Monoclinic Sc2Al2SiO8 from first principles

This crystal was built from Ga2Al2SiO8 (Cm; itself made from Ga4GeO8 by substitution) by replacing Ga by Sc.

How was it computed?
PBE: plane-wave DFT (VASP), gave the structure
mBJ: DFT with a model potential (VASP), at the PBE geometry
SevenNet-0: machine-learned potential, relaxed for itself

Computing times, on virtual CPUs of a shared server
Method | k-points | One run
PBE (VASP) | 9×9×9 | 3.4 min on 6 CPUs
mBJ (VASP) | 9×9×9 | 7.3 min on 8 CPUs
SevenNet-0 | n/a | under 1 s on 1 CPU
One run is the wall time to compute the 13-atom cell from scratch, at fixed geometry with those k-points, plus any analysis of its bands, orbitals and charges, which differs between methods.

A machine-learned potential finds that this structure, once disturbed, distorts and gains at least 39 meV per atom.

What does the calculation predict?
Property | Method and value
Band gap (eV) | PBE gives 3.51, mBJ gives 4.81
Formation energy (eV/atom) | PBE gives −3.001, SevenNet-0 gives −3.031
Volume per atom (Å³) | PBE gives 11.17, SevenNet-0 gives 11.17
Harmonic-mean hole mass (m_e) | PBE gives 3.90

In PBE the gap is indirect; the valence edge is mainly O p; the conduction edge is mainly Sc d. Local-orbital PBE in the program SIESTA disagrees on the harmonic-mean hole mass, giving 2.55 m_e.

What is known of its stability?
At 0 K, SevenNet-0 finds it unstable, with imaginary vibration at the zone centre (down to 103i cm⁻¹).

Where are the atoms?
The crystal is monoclinic (Cm). Its primitive cell in fractional coordinates:
a, b, c = 3.012, 6.459, 7.847 Å; α, β, γ = 88.08°, 78.94°, 103.48°
O 0.3973 0.495 0.7005
O 0.5719 0.4427 0.2989
O 0.6349 0.2021 0.9324
O 0.39 0.8413 0.0612
O 0.8218 0.1768 0.5331
O 0.9422 0.0993 0.2149
O 0.063 0.9261 0.8002
O 0.1919 0.8403 0.4566
Al 0.8107 0.3391 0.7177
Al 0.3924 0.1474 0.3626
Si 0.0089 0.0224 0.0046
Sc 0.1831 0.6342 0.268
Sc 0.5919 0.8332 0.6494

Si has 6 O at 1.73 to 1.94 Å.